Relaxed structures: MoVS4

In MoVS4, every Mo atom was replaced by Sn, W or Re. Each began in the structure of MoVS4, and the atoms and the lattice relaxed within its symmetry.

MoVS4 (R3m), spin-polarized, relaxed in rev-vdW-DF2 (VASP):
{"group": "R3m", "cell": {"a": 3.168, "c": 35.823}, "sites": [["Mo", "3a", 0, 0, 0.5], ["S", "3a", 0, 0, 0.123], ["S", "3a", 0, 0, 0.2104], ["S", "3a", 0, 0, 0.6252], ["S", "3a", 0, 0, 0.7077], ["V", "3a", 0, 0, 0.9997]]}

SnVS4 (R3m), spin-polarized, unstable to distortion according to a learned potential, relaxed in rev-vdW-DF2 (VASP):
{"group": "R3m", "cell": {"a": 3.412, "c": 34.797}, "sites": [["S", "3a", 0, 0, 0.2931], ["S", "3a", 0, 0, 0.3744], ["S", "3a", 0, 0, 0.7856], ["S", "3a", 0, 0, 0.8803], ["Sn", "3a", 0, 0, 0.4997], ["V", "3a", 0, 0, 0.0007]]}

WVS4 (R3m), spin-polarized, relaxed in rev-vdW-DF2 (VASP):
{"group": "R3m", "cell": {"a": 3.169, "c": 36.012}, "sites": [["S", "3a", 0, 0, 0.123], ["S", "3a", 0, 0, 0.2104], ["S", "3a", 0, 0, 0.6254], ["S", "3a", 0, 0, 0.7075], ["V", "3a", 0, 0, 0.9997], ["W", "3a", 0, 0, 0.5]]}
